Crystal record: CdMnO2 (C2/m)

The starting structure is that of MnO (Fm-3m), with 1/2 of the Mn replaced by Cd in one ordered arrangement.

How was it computed?
PBE: plane-wave DFT (VASP), gave the structure

Computing times, on virtual CPUs of a shared server
Method | k-points | One run
PBE (VASP) | 8×5×5 | 6.5 min on 1 CPU
r2SCAN (VASP) | 8×5×5 | 4.8 min on 4 CPUs
One run is the wall time to compute the 8-atom cell from scratch, at fixed geometry with those k-points, plus any analysis of its bands, orbitals and charges, which differs between methods.

The relaxed crystal lies within 0.1 Å of the higher symmetry R-3m. In a test of crystals so near a higher symmetry, about one in twenty had stopped over 1 meV per atom short of its minimum. PBE often misses the gap of magnetic compounds like this one. The formation energy's elemental references include antiferromagnetic fcc Mn. Bulk CdMnO2 was computed with one antiparallel order, which can lower its symmetry. At its relaxed geometry under PBE, the parallel order ends about 45 meV per magnetic atom higher, and no other order was tried.

Where are the atoms?
{"space_group": "C2/m (No. 12)", "abc_angstrom": [5.66, 3.229, 5.756], "angles": [90, 110.14, 90], "sites": [["O", "4i", 0.2322, 0, 0.7217], ["Mn", "2d", 0, 0.5, 0.5], ["Cd", "2a", 0, 0, 0]]}

Mn has 6 O at 2.19 to 2.29 Å; Cd has 6 O at 2.40 to 2.41 Å.

What is known of its stability?
At 0 K, PBE finds no imaginary vibration at the zone centre. Local-orbital PBE+U in the program SIESTA and the machine-learned potential PET-OMat-S relax the crystal into a higher symmetry, or very nearly so.

What does the calculation predict?
Property | PBE
Formation energy (eV/atom) | −1.148
Volume per atom (Å³) | 12.35
Bulk modulus (GPa) | 136
Shear modulus (GPa) | 41
Debye temperature from elasticity (K) | 358

It has no band gap in PBE.